Relaxed structures: Ga5N4Sb

Biaxial strain was applied to Ga5N4Sb in the (0001) plane. Positive strain is tensile. Indices refer to the conventional cell of the ordered crystal (R3m). The atoms and the rest of the lattice relaxed, so that the only stress is the imposed one.

Ga5N4Sb (R3m), unstable to distortion according to a learned potential, relaxed in r2SCAN+rVV10 (VASP):
{"group": "R3m", "cell": {"a": 3.17, "c": 49.832}, "sites": [["Ga", "3a", 0, 0, 0.0106], ["Ga", "3a", 0, 0, 0.1678], ["Ga", "3a", 0, 0, 0.3961], ["Ga", "3a", 0, 0, 0.6245], ["Ga", "3a", 0, 0, 0.7816], ["N", "3a", 0, 0, 0.1279], ["N", "3a", 0, 0, 0.3571], ["N", "3a", 0, 0, 0.7425], ["N", "3a", 0, 0, 0.9716], ["Sb", "3a", 0, 0, 0.5704]]}

Ga5N4Sb (R3m), unstable to distortion according to a learned potential, relaxed in rev-vdW-DF2 (VASP):
{"group": "R3m", "cell": {"a": 3.194, "c": 49.777}, "sites": [["Ga", "3a", 0, 0, 0.0104], ["Ga", "3a", 0, 0, 0.1689], ["Ga", "3a", 0, 0, 0.3963], ["Ga", "3a", 0, 0, 0.624], ["Ga", "3a", 0, 0, 0.7821], ["N", "3a", 0, 0, 0.1284], ["N", "3a", 0, 0, 0.3569], ["N", "3a", 0, 0, 0.7427], ["N", "3a", 0, 0, 0.9711], ["Sb", "3a", 0, 0, 0.5693]]}

Ga5N4Sb (R3m), -0.5% biaxial strain in the (0001) plane, relaxed in r2SCAN+rVV10 (VASP):
{"group": "R3m", "cell": {"a": 3.154, "c": 49.917}, "sites": [["Ga", "3a", 0, 0, 0.2184], ["Ga", "3a", 0, 0, 0.3756], ["Ga", "3a", 0, 0, 0.6039], ["Ga", "3a", 0, 0, 0.8323], ["Ga", "3a", 0, 0, 0.9895], ["N", "3a", 0, 0, 0.0284], ["N", "3a", 0, 0, 0.2574], ["N", "3a", 0, 0, 0.6429], ["N", "3a", 0, 0, 0.872], ["Sb", "3a", 0, 0, 0.4296]]}

Ga5N4Sb (R3m), -0.5% biaxial strain in the (0001) plane, relaxed in rev-vdW-DF2 (VASP):
{"group": "R3m", "cell": {"a": 3.178, "c": 49.87}, "sites": [["Ga", "3a", 0, 0, 0.0103], ["Ga", "3a", 0, 0, 0.1689], ["Ga", "3a", 0, 0, 0.3962], ["Ga", "3a", 0, 0, 0.6239], ["Ga", "3a", 0, 0, 0.7821], ["N", "3a", 0, 0, 0.1285], ["N", "3a", 0, 0, 0.3569], ["N", "3a", 0, 0, 0.7428], ["N", "3a", 0, 0, 0.9711], ["Sb", "3a", 0, 0, 0.5693]]}

Ga5N4Sb (R3m), +0.5% biaxial strain in the (0001) plane, relaxed in r2SCAN+rVV10 (VASP):
{"group": "R3m", "cell": {"a": 3.185, "c": 49.75}, "sites": [["Ga", "3a", 0, 0, 0.2184], ["Ga", "3a", 0, 0, 0.3754], ["Ga", "3a", 0, 0, 0.6039], ["Ga", "3a", 0, 0, 0.8322], ["Ga", "3a", 0, 0, 0.9894], ["N", "3a", 0, 0, 0.0285], ["N", "3a", 0, 0, 0.2575], ["N", "3a", 0, 0, 0.643], ["N", "3a", 0, 0, 0.8722], ["Sb", "3a", 0, 0, 0.4296]]}

Ga5N4Sb (R3m), +0.5% biaxial strain in the (0001) plane, relaxed in rev-vdW-DF2 (VASP):
{"group": "R3m", "cell": {"a": 3.21, "c": 49.69}, "sites": [["Ga", "3a", 0, 0, 0.0104], ["Ga", "3a", 0, 0, 0.1689], ["Ga", "3a", 0, 0, 0.3963], ["Ga", "3a", 0, 0, 0.624], ["Ga", "3a", 0, 0, 0.7822], ["N", "3a", 0, 0, 0.1283], ["N", "3a", 0, 0, 0.3569], ["N", "3a", 0, 0, 0.7427], ["N", "3a", 0, 0, 0.971], ["Sb", "3a", 0, 0, 0.5692]]}

Ga5N4Sb (R3m), +1% biaxial strain in the (0001) plane, relaxed in r2SCAN+rVV10 (VASP):
{"group": "R3m", "cell": {"a": 3.201, "c": 49.676}, "sites": [["Ga", "3a", 0, 0, 0.0107], ["Ga", "3a", 0, 0, 0.1677], ["Ga", "3a", 0, 0, 0.3962], ["Ga", "3a", 0, 0, 0.6247], ["Ga", "3a", 0, 0, 0.7816], ["N", "3a", 0, 0, 0.1277], ["N", "3a", 0, 0, 0.357], ["N", "3a", 0, 0, 0.7424], ["N", "3a", 0, 0, 0.9715], ["Sb", "3a", 0, 0, 0.5704]]}

Ga5N4Sb (R3m), +1% biaxial strain in the (0001) plane, relaxed in rev-vdW-DF2 (VASP):
{"group": "R3m", "cell": {"a": 3.226, "c": 49.595}, "sites": [["Ga", "3a", 0, 0, 0.2178], ["Ga", "3a", 0, 0, 0.3759], ["Ga", "3a", 0, 0, 0.6036], ["Ga", "3a", 0, 0, 0.831], ["Ga", "3a", 0, 0, 0.9895], ["N", "3a", 0, 0, 0.029], ["N", "3a", 0, 0, 0.2574], ["N", "3a", 0, 0, 0.6432], ["N", "3a", 0, 0, 0.8717], ["Sb", "3a", 0, 0, 0.4308]]}

Ga5N4Sb (R3m), +1% biaxial strain in the (0001) plane, other dimensions held, relaxed in r2SCAN+rVV10 (VASP):
{"group": "R3m", "cell": {"a": 3.201, "c": 49.813}, "sites": [["Ga", "3a", 0, 0, 0.0107], ["Ga", "3a", 0, 0, 0.1675], ["Ga", "3a", 0, 0, 0.3961], ["Ga", "3a", 0, 0, 0.6249], ["Ga", "3a", 0, 0, 0.7815], ["N", "3a", 0, 0, 0.1275], ["N", "3a", 0, 0, 0.357], ["N", "3a", 0, 0, 0.7423], ["N", "3a", 0, 0, 0.9717], ["Sb", "3a", 0, 0, 0.5707]]}

Ga5N4Sb (R3m), +1% biaxial strain in the (0001) plane, other dimensions held, relaxed in rev-vdW-DF2 (VASP):
{"group": "R3m", "cell": {"a": 3.226, "c": 49.78}, "sites": [["Ga", "3a", 0, 0, 0.218], ["Ga", "3a", 0, 0, 0.3757], ["Ga", "3a", 0, 0, 0.6037], ["Ga", "3a", 0, 0, 0.8314], ["Ga", "3a", 0, 0, 0.9894], ["N", "3a", 0, 0, 0.0288], ["N", "3a", 0, 0, 0.2575], ["N", "3a", 0, 0, 0.6431], ["N", "3a", 0, 0, 0.872], ["Sb", "3a", 0, 0, 0.4304]]}
